GdSeS (P4/nmm)

The starting structure is that of NdS2 (P4/nmm), with half of the S replaced by Se and Nd replaced by Gd in one ordered arrangement.

Structure relaxed by PBE in the program VASP. Relaxed separately: the machine-learned potential MACE-MPA-0.

Computing times, on virtual CPUs of a shared server
Method | k-points | One run
PBE (VASP) | 10×10×5 | 5.2 min on 16 CPUs
MACE-MPA-0 | n/a | under 1 s on 1 CPU
One run is the wall time to compute the 6-atom cell from scratch, at fixed geometry with those k-points, plus any analysis of its bands, orbitals and charges, which differs between methods.

A machine-learned potential finds that this structure, once disturbed, distorts and gains at least 5 meV per atom. The density of states is a broadened average over interpolated bands, and can be 20% or more from the value at the Fermi level itself. The orbitals' densities at the program's own Fermi level add up to more than the PBE density of states. Two such values in three are over 10% too low, and some by half. The formation energy's elemental references include the S8 molecule. PBE: Without U the 4f levels lie too near the Fermi level. The spins were started parallel, and another order may lie lower. The k-mesh alone can make changes of about 3% in the density of states, so its trend here is hardly resolved.

Property | PBE | MACE-MPA-0
Formation energy (eV/atom) | −1.686 | −1.706
Spin moment per atom (μB) | 2.30 | n/a
Volume per atom (Å³) | 21.95 | 21.78
Bulk modulus (GPa) | n/a | 81
Density of states at E_F (states/eV per atom) | 0.35 | n/a

It has no band gap in PBE, and the states at the Fermi level are mainly Gd f. With 13×13×6 k-points in place of 10×10×5, PBE gives a density of states at E_F of 0.39 states/eV per atom.

At 0 K, MACE-MPA-0 finds no imaginary vibration in a supercell of 24 atoms.

The crystal is tetragonal (P4/nmm). Its primitive cell in POSCAR format:
GdSeS
1.0
4.0024 0 0
0 0 -4.0024
0 8.2229 0
S Se Gd
2 2 2
Direct
0 0.5 0.3674
0.5 0 0.6326
0.5 0.5 0
0 0 0
0 0.5 0.7111
0.5 0 0.2889